Relaxed structures: W3MoS6Se2

One point defect at a time was put into W3MoS6Se2: Mo-on-W antisite (site 1 of 3); W vacancy (site 2 of 3); Li interstitial. The perfect cell has 36 atoms. Its lattice was held, and the atoms relaxed.

W3MoS6Se2 (P3m1), relaxed in PBE+D3(BJ) (VASP):
{"group": "P3m1", "cell": {"a": 3.183, "c": 24.551}, "sites": [["Mo", "1c", "2/3", "1/3", 0.6239], ["S", "1b", "1/3", "2/3", 0.06], ["S", "1b", "1/3", "2/3", 0.1875], ["S", "1b", "1/3", "2/3", 0.5606], ["S", "1b", "1/3", "2/3", 0.6871], ["S", "1c", "2/3", "1/3", 0.4423], ["S", "1c", "2/3", "1/3", 0.9415], ["Se", "1c", "2/3", "1/3", 0.3084], ["Se", "1c", "2/3", "1/3", 0.8076], ["W", "1b", "1/3", "2/3", 0.3791], ["W", "1b", "1/3", "2/3", 0.8783], ["W", "1c", "2/3", "1/3", 0.1237]]}

A neutral Mo-on-W antisite (site 1 of 3) in W3MoS6Se2 (P3m1), 36-atom cell, relaxed in PBE+D3(BJ) (VASP):
{"group": "P31m", "cell": {"a": 5.514, "c": 24.551}, "sites": [["Mo", "1a", 0, 0, 0.3761], ["Mo", "1a", 0, 0, 0.8762], ["Mo", "2b", "1/3", "2/3", 0.3761], ["S", "1a", 0, 0, 0.0583], ["S", "1a", 0, 0, 0.5578], ["S", "2b", "1/3", "2/3", 0.0583], ["S", "2b", "1/3", "2/3", 0.5578], ["S", "3c", 0, "1/3", 0.4395], ["S", "3c", 0, 0.3333, 0.3129], ["S", "3c", 0, 0.3337, 0.9398], ["S", "3c", 0, 0.3338, 0.8127], ["Se", "1a", 0, 0, 0.1922], ["Se", "1a", 0, 0, 0.6917], ["Se", "2b", "1/3", "2/3", 0.1922], ["Se", "2b", "1/3", "2/3", 0.6917], ["W", "2b", "1/3", "2/3", 0.8762], ["W", "3c", 0, 0.3333, 0.1216], ["W", "3c", 0, 0.3333, 0.6211]]}

A neutral W vacancy (site 2 of 3) in W3MoS6Se2 (P3m1), 36-atom cell, relaxed in PBE+D3(BJ) (VASP):
{"group": "P31m", "cell": {"a": 5.514, "c": 24.551}, "sites": [["Mo", "3c", 0, 0.6662, 0.3773], ["S", "1a", 0, 0, 0.3141], ["S", "1a", 0, 0, 0.4405], ["S", "1a", 0, 0, 0.8135], ["S", "1a", 0, 0, 0.9408], ["S", "2b", "1/3", "2/3", 0.314], ["S", "2b", "1/3", "2/3", 0.4408], ["S", "2b", "1/3", "2/3", 0.8134], ["S", "2b", "1/3", "2/3", 0.9409], ["S", "3c", 0, 0.664, 0.5571], ["S", "3c", 0, 0.6667, 0.059], ["Se", "3c", 0, 0.6667, 0.1928], ["Se", "3c", 0, 0.674, 0.688], ["W", "1a", 0, 0, 0.1221], ["W", "2b", "1/3", "2/3", 0.1221], ["W", "2b", "1/3", "2/3", 0.6158], ["W", "3c", 0, 0.6663, 0.8772]]}

A neutral Li interstitial in W3MoS6Se2 (P3m1), 36-atom cell, relaxed in PBE+D3(BJ) (VASP):
{"group": "P31m", "cell": {"a": 5.514, "c": 24.551}, "sites": [["Li", "1a", 0, 0, 0.9968], ["Mo", "3c", 0, 0.3333, 0.3741], ["S", "3c", 0, 0.3333, 0.5528], ["S", "3c", 0, 0.3366, 0.06], ["S", "3c", 0, 0.664, 0.9316], ["S", "3c", 0, 0.6665, 0.8045], ["S", "3c", 0, 0.6667, 0.4374], ["S", "3c", 0, 0.6667, 0.3108], ["Se", "3c", 0, 0.3333, 0.6865], ["Se", "3c", 0, 0.3337, 0.1946], ["W", "3c", 0, 0.3329, 0.868], ["W", "3c", 0, 0.6667, 0.616], ["W", "3c", 0, 0.6673, 0.1235]]}
